Fe5Cu4Pt (P4/mmm)

Fe5Cu4Pt was modelled from Fe5Co4Ni (P4/mmm; itself made from CoFe by substitution) by replacing Ni by Pt, then replacing Co by Cu.

We optimised the atoms and lattice with plane-wave PBEsol, keeping the symmetry. For comparison we relaxed it with the machine-learned potential PET-OMat-S.

Computing times, on virtual CPUs of a shared Intel Xeon (Granite Rapids) server
Method | k-points | One run
PBEsol | 12×12×2 | 1.9 min on 4 CPUs
PET-OMat-S | n/a | under 1 s on 1 CPU
One run is the wall time to compute the 10-atom cell from scratch, at fixed geometry with those k-points, plus any analysis of its bands, orbitals and charges, which differs between methods.

The cell's proportions changed by 28% as it relaxed. The density of states is a broadened average over interpolated bands, and can be 20% or more from the value at the Fermi level itself. Bulk Fe5Cu4Pt was computed with parallel spins. At its relaxed geometry under PBEsol, the lower of two antiparallel starts ends within 15 meV per magnetic atom, so the true order is left open.

data_Fe5Cu4Pt
_symmetry_space_group_name_H-M 'P4/mmm'
_symmetry_Int_Tables_number 123
_cell_length_a 2.564
_cell_length_b 2.564
_cell_length_c 17.983
_cell_angle_alpha 90
_cell_angle_beta 90
_cell_angle_gamma 90
loop_
_atom_site_label
_atom_site_fract_x
_atom_site_fract_y
_atom_site_fract_z
Fe1 0 0 0.3924
Fe2 0 0 0.1959
Fe3 0 0 0
Cu1 0.5 0.5 0.294
Cu2 0.5 0.5 0.098
Pt1 0.5 0.5 0.5

Property | PBEsol | PET-OMat-S
Formation energy (eV/atom) | 0.115 | 0.091
Spin moment per atom (μB) | 1.35 | n/a
Volume per atom (Å³) | 11.82 | 12.32
Bulk modulus (GPa) | n/a | 159
Density of states at E_F (states/eV per atom) | 0.79 | n/a

It has no band gap in PBEsol, and the states at the Fermi level are mainly Fe d.

At 0 K, PET-OMat-S finds no imaginary vibration at the zone centre. In PBEsol it is unstable against its elements.